Relaxed structures: BaSiO3

A uniaxial stress strained BaSiO3 along [1-100]. Positive strain is tensile. The atoms and the rest of the lattice relaxed, so that the only stress is the imposed one.

BaSiO3 (R-3m), relaxed in r2SCAN+D4 (our DFT code):
{"group": "R-3m", "cell": {"a": 5.535, "c": 19.926}, "sites": [["Ba", "3a", 0, 0, 0], ["Ba", "6c", 0, 0, 0.2134], ["O", "9e", 0, 0.5, 0], ["O", "18h", 0.0501, 0.525, 0.225], ["Si", "3b", 0, 0, 0.5], ["Si", "6c", 0, 0, 0.3804]]}

BaSiO3 (R-3m), relaxed in AM05 (SIESTA):
{"group": "R-3m", "cell": {"a": 5.533, "c": 20.074}, "sites": [["Ba", "3a", 0, 0, 0], ["Ba", "6c", 0, 0, 0.2143], ["O", "9e", 0, 0.5, 0], ["O", "18h", 0.0459, 0.5229, 0.225], ["Si", "3b", 0, 0, 0.5], ["Si", "6c", 0, 0, 0.3804]]}

BaSiO3 (R-3m), -1.5% uniaxial strain along [1-100], relaxed in r2SCAN (our DFT code):
{"group": "C2/m", "cell": {"a": 9.471, "b": 5.582, "c": 7.366, "beta": 115.23}, "sites": [["Ba", "2a", 0, 0, 0], ["Ba", "4i", 0.2123, 0, 0.6407], ["O", "2b", 0, 0.5, 0], ["O", "4e", 0.25, 0.25, 0], ["O", "4i", 0.201, 0.5, 0.6755], ["O", "8j", 0.0139, 0.2892, 0.3254], ["Si", "2d", 0, 0.5, 0.5], ["Si", "4i", 0.1187, 0.5, 0.8583]]}

BaSiO3 (R-3m), -1.5% uniaxial strain along [1-100], relaxed in PBEsol (our DFT code):
{"group": "C2/m", "cell": {"a": 9.409, "b": 5.545, "c": 7.353, "beta": 115.14}, "sites": [["Ba", "2a", 0, 0, 0], ["Ba", "4i", 0.2124, 0, 0.6407], ["O", "2b", 0, 0.5, 0], ["O", "4e", 0.25, 0.25, 0], ["O", "4i", 0.2029, 0.5, 0.6757], ["O", "8j", 0.0147, 0.2867, 0.3253], ["Si", "2d", 0, 0.5, 0.5], ["Si", "4i", 0.1191, 0.5, 0.859]]}

BaSiO3 (R-3m), -1.5% uniaxial strain along [1-100], relaxed in r2SCAN+D4 (our DFT code):
{"group": "C2/m", "cell": {"a": 9.444, "b": 5.566, "c": 7.35, "beta": 115.22}, "sites": [["Ba", "2a", 0, 0, 0], ["Ba", "4i", 0.2122, 0, 0.6405], ["O", "2b", 0, 0.5, 0], ["O", "4e", 0.25, 0.25, 0], ["O", "4i", 0.2014, 0.5, 0.6755], ["O", "8j", 0.014, 0.2887, 0.3253], ["Si", "2d", 0, 0.5, 0.5], ["Si", "4i", 0.1188, 0.5, 0.8586]]}

BaSiO3 (R-3m), -1.5% uniaxial strain along [1-100], relaxed in AM05 (SIESTA):
{"group": "C2/m", "cell": {"a": 9.44, "b": 5.561, "c": 7.396, "beta": 115.09}, "sites": [["Ba", "2a", 0, 0, 0], ["Ba", "4i", 0.2132, 0, 0.6433], ["O", "2b", 0, 0.5, 0], ["O", "4e", 0.25, 0.25, 0], ["O", "4i", 0.2036, 0.5, 0.6755], ["O", "8j", 0.0151, 0.2855, 0.3254], ["Si", "2d", 0, 0.5, 0.5], ["Si", "4i", 0.1191, 0.5, 0.8587]]}

BaSiO3 (R-3m), -3% uniaxial strain along [1-100], relaxed in r2SCAN (our DFT code):
{"group": "C2/m", "cell": {"a": 9.327, "b": 5.616, "c": 7.346, "beta": 114.76}, "sites": [["Ba", "2a", 0, 0, 0], ["Ba", "4i", 0.2109, 0, 0.6411], ["O", "2b", 0, 0.5, 0], ["O", "4e", 0.25, 0.25, 0], ["O", "4i", 0.2025, 0.5, 0.676], ["O", "8j", 0.0154, 0.2905, 0.3258], ["Si", "2d", 0, 0.5, 0.5], ["Si", "4i", 0.118, 0.5, 0.8581]]}

BaSiO3 (R-3m), -3% uniaxial strain along [1-100], relaxed in PBEsol (our DFT code):
{"group": "C2/m", "cell": {"a": 9.266, "b": 5.578, "c": 7.336, "beta": 114.69}, "sites": [["Ba", "2a", 0, 0, 0], ["Ba", "4i", 0.2111, 0, 0.6411], ["O", "2b", 0, 0.5, 0], ["O", "4e", 0.25, 0.25, 0], ["O", "4i", 0.2045, 0.5, 0.6762], ["O", "8j", 0.0162, 0.2879, 0.3257], ["Si", "2d", 0, 0.5, 0.5], ["Si", "4i", 0.1185, 0.5, 0.8587]]}

BaSiO3 (R-3m), -3% uniaxial strain along [1-100], relaxed in r2SCAN+D4 (our DFT code):
{"group": "C2/m", "cell": {"a": 9.3, "b": 5.599, "c": 7.331, "beta": 114.75}, "sites": [["Ba", "2a", 0, 0, 0], ["Ba", "4i", 0.2108, 0, 0.6409], ["O", "2b", 0, 0.5, 0], ["O", "4e", 0.25, 0.25, 0], ["O", "4i", 0.2029, 0.5, 0.6761], ["O", "8j", 0.0156, 0.29, 0.3257], ["Si", "2d", 0, 0.5, 0.5], ["Si", "4i", 0.1181, 0.5, 0.8583]]}

BaSiO3 (R-3m), -3% uniaxial strain along [1-100], relaxed in AM05 (SIESTA):
{"group": "C2/m", "cell": {"a": 9.296, "b": 5.591, "c": 7.378, "beta": 114.64}, "sites": [["Ba", "2a", 0, 0, 0], ["Ba", "4i", 0.2119, 0, 0.6435], ["O", "2b", 0, 0.5, 0], ["O", "4e", 0.25, 0.25, 0], ["O", "4i", 0.2053, 0.5, 0.676], ["O", "8j", 0.0165, 0.2867, 0.3258], ["Si", "2d", 0, 0.5, 0.5], ["Si", "4i", 0.1186, 0.5, 0.8585]]}

BaSiO3 (R-3m), -4.5% uniaxial strain along [1-100], relaxed in r2SCAN (our DFT code):
{"group": "C2/m", "cell": {"a": 9.183, "b": 5.652, "c": 7.329, "beta": 114.29}, "sites": [["Ba", "2a", 0, 0, 0], ["Ba", "4i", 0.2094, 0, 0.6416], ["O", "2b", 0, 0.5, 0], ["O", "4e", 0.25, 0.25, 0], ["O", "4i", 0.2042, 0.5, 0.6765], ["O", "8j", 0.017, 0.2918, 0.3262], ["Si", "2d", 0, 0.5, 0.5], ["Si", "4i", 0.1174, 0.5, 0.8577]]}

BaSiO3 (R-3m), -4.5% uniaxial strain along [1-100], relaxed in PBEsol (our DFT code):
{"group": "C2/m", "cell": {"a": 9.123, "b": 5.612, "c": 7.32, "beta": 114.24}, "sites": [["Ba", "2a", 0, 0, 0], ["Ba", "4i", 0.2096, 0, 0.6415], ["O", "2b", 0, 0.5, 0], ["O", "4e", 0.25, 0.25, 0], ["O", "4i", 0.2062, 0.5, 0.6767], ["O", "8j", 0.0176, 0.2893, 0.3261], ["Si", "2d", 0, 0.5, 0.5], ["Si", "4i", 0.1181, 0.5, 0.8583]]}

BaSiO3 (R-3m), -4.5% uniaxial strain along [1-100], relaxed in r2SCAN+D4 (our DFT code):
{"group": "C2/m", "cell": {"a": 9.156, "b": 5.635, "c": 7.313, "beta": 114.27}, "sites": [["Ba", "2a", 0, 0, 0], ["Ba", "4i", 0.2093, 0, 0.6414], ["O", "2b", 0, 0.5, 0], ["O", "4e", 0.25, 0.25, 0], ["O", "4i", 0.2046, 0.5, 0.6765], ["O", "8j", 0.0171, 0.2913, 0.3261], ["Si", "2d", 0, 0.5, 0.5], ["Si", "4i", 0.1175, 0.5, 0.8579]]}

BaSiO3 (R-3m), -4.5% uniaxial strain along [1-100], relaxed in AM05 (SIESTA):
{"group": "C2/m", "cell": {"a": 9.152, "b": 5.625, "c": 7.362, "beta": 114.2}, "sites": [["Ba", "2a", 0, 0, 0], ["Ba", "4i", 0.2104, 0, 0.6439], ["O", "2b", 0, 0.5, 0], ["O", "4e", 0.25, 0.25, 0], ["O", "4i", 0.207, 0.5, 0.6765], ["O", "8j", 0.018, 0.288, 0.3262], ["Si", "2d", 0, 0.5, 0.5], ["Si", "4i", 0.1181, 0.5, 0.858]]}

BaSiO3 (R-3m), -4.5% uniaxial strain along [1-100], other dimensions held, relaxed in r2SCAN (our DFT code):
{"group": "C2/m", "cell": {"a": 9.183, "b": 5.552, "c": 7.326, "beta": 114.7}, "sites": [["Ba", "2a", 0, 0, 0], ["Ba", "4i", 0.2104, 0, 0.6411], ["O", "2b", 0, 0.5, 0], ["O", "4e", 0.25, 0.25, 0], ["O", "4i", 0.2045, 0.5, 0.6766], ["O", "8j", 0.0165, 0.2888, 0.326], ["Si", "2d", 0, 0.5, 0.5], ["Si", "4i", 0.1182, 0.5, 0.8584]]}

BaSiO3 (R-3m), -4.5% uniaxial strain along [1-100], other dimensions held, relaxed in PBEsol (our DFT code):
{"group": "C2/m", "cell": {"a": 9.123, "b": 5.515, "c": 7.311, "beta": 114.58}, "sites": [["Ba", "2a", 0, 0, 0], ["Ba", "4i", 0.2105, 0, 0.6411], ["O", "2b", 0, 0.5, 0], ["O", "4e", 0.25, 0.25, 0], ["O", "4i", 0.2064, 0.5, 0.6766], ["O", "8j", 0.0172, 0.2862, 0.3259], ["Si", "2d", 0, 0.5, 0.5], ["Si", "4i", 0.1187, 0.5, 0.859]]}

BaSiO3 (R-3m), -4.5% uniaxial strain along [1-100], other dimensions held, relaxed in r2SCAN+D4 (our DFT code):
{"group": "C2/m", "cell": {"a": 9.156, "b": 5.535, "c": 7.31, "beta": 114.68}, "sites": [["Ba", "2a", 0, 0, 0], ["Ba", "4i", 0.2103, 0, 0.641], ["O", "2b", 0, 0.5, 0], ["O", "4e", 0.25, 0.25, 0], ["O", "4i", 0.2048, 0.5, 0.6766], ["O", "8j", 0.0166, 0.2883, 0.326], ["Si", "2d", 0, 0.5, 0.5], ["Si", "4i", 0.1183, 0.5, 0.8586]]}

BaSiO3 (R-3m), -4.5% uniaxial strain along [1-100], other dimensions held, relaxed in AM05 (SIESTA):
{"group": "C2/m", "cell": {"a": 9.152, "b": 5.533, "c": 7.354, "beta": 114.51}, "sites": [["Ba", "2a", 0, 0, 0], ["Ba", "4i", 0.2113, 0, 0.6436], ["O", "2b", 0, 0.5, 0], ["O", "4e", 0.25, 0.25, 0], ["O", "4i", 0.2071, 0.5, 0.6764], ["O", "8j", 0.0176, 0.2852, 0.326], ["Si", "2d", 0, 0.5, 0.5], ["Si", "4i", 0.1186, 0.5, 0.8585]]}
